Crystal record: ZrSn2Ga (I4/mmm)

This crystal was derived from ZrIn2Ga (I4/mmm) by replacing In by Sn.

Our DFT code relaxed the cell in r2SCAN, with our DFT code's soft PAW datasets, plane waves to 500 eV, Gaussian smearing of 0.1 eV. A copy was also relaxed with the hybrid HSE06 (our DFT code), PBEsol (our DFT code) and the machine-learned potential PET-OMAD-S.

Computing times, on virtual CPUs of a shared AMD EPYC server
Method | k-points | One run
r2SCAN (our DFT code) | 10×10×10 | 51 s on 1 CPU
r2SCAN (VASP) | 10×10×10 | not given
PBEsol (our DFT code) | 10×10×10 | 43 s on 1 CPU
r2SCAN+D3(BJ)-ATM (our DFT code) | 10×10×10 | 27 s on 1 CPU
OFR2 (VASP) | 10×10×10 | not given
HSE06 (our DFT code) | 8×8×8 | 37 s on 4 CPUs
HSEsol (our DFT code) | 8×8×8 | 35 s on 4 CPUs
PET-OMAD-S | n/a | under 1 s on 1 CPU
One run is the wall time to compute the 4-atom cell from scratch, at fixed geometry with those k-points, plus any analysis of its bands, orbitals and charges, which differs between methods.

The Fermi velocity is from interpolated bands, which at times puts it 10 to 20% too low. HSE06 tends to make a metal's bands too wide and its moments too large, so a GGA is often nearer to measurement. The density of states is a broadened average over interpolated bands, and can be 20% or more from the value at the Fermi level itself.

Tetragonal, I4/mmm (No. 139), with a = 4.270 Å, c = 9.468 Å
Ga 2b (0, 0, 1/2)
Zr 2a (0, 0, 0)
Sn 4d (0, 1/2, 1/4)

Property | Method and value
Formation energy (eV/atom) | r2SCAN gives −0.203, HSE06 gives −0.231, PBEsol gives −0.308, PET-OMAD-S gives −0.352
Volume per atom (Å³) | r2SCAN gives 21.58, HSE06 gives 21.52, PBEsol gives 21.05, PET-OMAD-S gives 20.77
Bulk modulus (GPa) | PET-OMAD-S gives 87
Density of states at E_F (states/eV per atom) | r2SCAN gives 0.67, HSE06 gives 0.53, PBEsol gives 0.68
Highest phonon at Γ (cm⁻¹) | r2SCAN gives 151, HSE06 gives 161, PBEsol gives 160, PET-OMAD-S gives 176
Mean Fermi velocity (10⁵ m/s) | r2SCAN gives 4.7, HSE06 gives 4.9, PBEsol gives 4.4

It has no band gap in r2SCAN, and the states at the Fermi level are mainly Zr d and Sn p. It has none in HSE06 or HSEsol either.

At 0 K, r2SCAN finds no imaginary vibration at the zone centre, though PBEsol finds almost no stiffness against one strain.